TaWMo4N6 (P3m1)

This crystal was derived from VWMo4N6 (P3m1; itself made from MoN by substitution) by replacing V by Ta.

Method
PBEsol: plane-wave DFT (VASP), gave the structure
SevenNet-l3i5: machine-learned potential, relaxed for itself

Computing times, on virtual CPUs of a shared server
Method | k-points | One run
PBEsol (VASP) | 12×12×2 | not given
r2SCAN (GPAW) | 12×12×2 | 5 min on 8 CPUs
SevenNet-l3i5 | n/a | 1.4 s on 1 CPU
One run is the wall time to compute the 12-atom cell from scratch, at fixed geometry with those k-points, plus any analysis of its bands, orbitals and charges, which differs between methods.

A machine-learned potential finds that this structure, once disturbed, distorts and gains at least 7 meV per atom. The density of states is a broadened average over interpolated bands, and can be 20% or more from the value at the Fermi level itself.

Structure
The crystal is trigonal (P3m1). Its primitive cell in fractional coordinates:
a, b, c = 2.843, 2.843, 17.087 Å; α, β, γ = 90°, 90°, 120°
N 0.6667 0.3333 0.0821
N 0.3333 0.6667 0.252
N 0.6667 0.3333 0.418
N 0.3333 0.6667 0.5834
N 0.6667 0.3333 0.7495
N 0.3333 0.6667 0.9151
Ta 0 0 0.1673
Mo 0 0 0.9983
Mo 0 0 0.3363
Mo 0 0 0.5008
Mo 0 0 0.6653
W 0 0 0.8319

Properties
Property | Method and value
Formation energy (eV/atom) | PBEsol gives −0.678, SevenNet-l3i5 gives −0.420
Volume per atom (Å³) | PBEsol gives 9.97, SevenNet-l3i5 gives 10.51
Bulk modulus (GPa) | SevenNet-l3i5 gives 292
Density of states within 0.4 eV of E_F (states/eV per atom) | PBEsol gives 0.44

It has no band gap in PBEsol, and the states at the Fermi level are mainly Mo d.

Stability
At 0 K, SevenNet-l3i5 finds it unstable, with imaginary vibration in a supercell of 48 atoms (down to 153i cm⁻¹).